Relaxed structures: LuLa

The outermost plane of La on both faces of a (11-20) film of LuLa was replaced by Ca, Sc or Ce. The film has 12 atoms in its cell. They relaxed, at the in-plane lattice that an earlier step gave it.

A (11-20) film of LuLa, about 11 Å thick, relaxed in PBEsol:
12
Lattice="5.715 0 0 0 6.1367 0 0 0 21.8586" pbc="T T F"
La 2.857 0.764 6.382
Lu 0 3.195 6.686
Lu 0 0.048 8.309
La 2.857 4.107 8.348
La 2.857 1.017 9.925
Lu 0 3.143 10.059
Lu 0 0.075 11.8
La 2.857 4.085 11.934
La 2.857 1.039 13.51
Lu 0 3.116 13.549
Lu 0 0.127 15.173
La 2.857 3.832 15.476

A (11-20) film of LuLa, about 11 Å thick, relaxed in r2SCAN:
12
Lattice="5.715 0 0 0 6.1367 0 0 0 21.8586" pbc="T T F"
La 2.857 0.532 6.076
Lu 0 3.247 6.562
Lu 0 0.118 8.189
La 2.857 4.099 8.293
La 2.857 1.029 9.777
Lu 0 3.249 10.083
Lu 0 0.181 11.775
La 2.857 4.097 12.082
La 2.857 1.031 13.566
Lu 0 3.186 13.67
Lu 0 0.178 15.297
La 2.857 3.6 15.783

A (11-20) film of LuLa, about 11 Å thick, with Ca for the outermost La, relaxed in PBEsol:
12
Lattice="5.715 0 0 0 6.1367 0 0 0 22.0949" pbc="T T F"
Ca 2.857 0.711 6.255
Lu 0 3.168 6.922
Lu 0 0.032 8.466
La 2.857 3.988 8.468
La 2.857 1.149 10.021
Lu 0 3.225 10.224
Lu 0 0.156 11.87
La 2.857 4.217 12.074
La 2.857 0.919 13.627
Lu 0 3.101 13.629
Lu 0 0.1 15.173
Ca 2.857 3.78 15.84

A (11-20) film of LuLa, about 11 Å thick, with Ca for the outermost La, relaxed in r2SCAN:
12
Lattice="5.715 0 0 0 6.1367 0 0 0 22.0949" pbc="T T F"
Ca 2.857 0.637 6.053
Lu 0 3.193 6.781
Lu 0 0.075 8.363
La 2.857 3.957 8.376
La 2.857 1.125 9.953
Lu 0 3.286 10.203
Lu 0 0.218 11.892
La 2.857 4.194 12.142
La 2.857 0.889 13.719
Lu 0 3.143 13.732
Lu 0 0.125 15.313
Ca 2.857 3.705 16.042

A (11-20) film of LuLa, about 11 Å thick, with Sc for the outermost La, relaxed in PBEsol:
12
Lattice="5.715 0 0 0 6.1367 0 0 0 22.0949" pbc="T T F"
Lu 0 3.01 6.811
Sc 2.857 1.045 6.867
La 2.857 4.057 8.346
Lu 0 6.129 8.433
La 2.857 1.062 10.147
Lu 0 3.107 10.154
Lu 0 0.038 11.941
La 2.857 4.131 11.948
La 2.857 0.989 13.749
Lu 0 3.061 13.662
Sc 2.857 4.113 15.228
Lu 0 6.079 15.284

A (11-20) film of LuLa, about 11 Å thick, with Sc for the outermost La, relaxed in r2SCAN:
12
Lattice="5.715 0 0 0 6.1367 0 0 0 22.0949" pbc="T T F"
Sc 2.857 0.993 6.668
Lu 0 3.034 6.661
La 2.857 4.038 8.233
Lu 0 0.025 8.327
La 2.857 1.029 10.061
Lu 0 3.154 10.131
Lu 0 0.086 11.964
La 2.857 4.098 12.034
Lu 0 3.093 13.768
La 2.857 0.97 13.862
Sc 2.857 4.061 15.427
Lu 0 6.102 15.434
